Relaxed structures: MgCuO2

Hydrostatic pressure was applied to MgCuO2. The atoms and the lattice relaxed at each pressure.

MgCuO2 (P4mm), at 4 GPa, relaxed in rev-vdW-DF2 (VASP):
{"group": "P4mm", "cell": {"a": 3.872, "c": 9.539}, "sites": [["Cu", "1a", 0, 0, 0.3581], ["Cu", "1a", 0, 0, 0.6399], ["Cu", "1b", 0.5, 0.5, 0.9897], ["Mg", "1a", 0, 0, 0.0225], ["Mg", "1b", 0.5, 0.5, 0.3029], ["Mg", "1b", 0.5, 0.5, 0.6916], ["O", "2c", 0, 0.5, 0.0032], ["O", "2c", 0, 0.5, 0.3296], ["O", "2c", 0, 0.5, 0.6649]]}

MgCuO2 (P4mm), at 8 GPa, relaxed in rev-vdW-DF2 (VASP):
{"group": "P4mm", "cell": {"a": 3.803, "c": 8.864}, "sites": [["Cu", "1a", 0, 0, 0.376], ["Cu", "1a", 0, 0, 0.7003], ["Cu", "1b", 0.5, 0.5, 0.9628], ["Mg", "1a", 0, 0, 0.0417], ["Mg", "1b", 0.5, 0.5, 0.2653], ["Mg", "1b", 0.5, 0.5, 0.611], ["O", "2c", 0, 0.5, 0.0104], ["O", "2c", 0, 0.5, 0.3398], ["O", "2c", 0, 0.5, 0.6712]]}

MgCuO2 (P4mm), at 16 GPa, relaxed in rev-vdW-DF2 (VASP):
{"group": "P4mm", "cell": {"a": 3.734, "c": 8.351}, "sites": [["Cu", "1a", 0, 0, 0.3867], ["Cu", "1a", 0, 0, 0.7113], ["Cu", "1b", 0.5, 0.5, 0.9413], ["Mg", "1a", 0, 0, 0.0537], ["Mg", "1b", 0.5, 0.5, 0.2465], ["Mg", "1b", 0.5, 0.5, 0.5891], ["O", "2c", 0, 0.5, 0.0139], ["O", "2c", 0, 0.5, 0.3454], ["O", "2c", 0, 0.5, 0.6763]]}
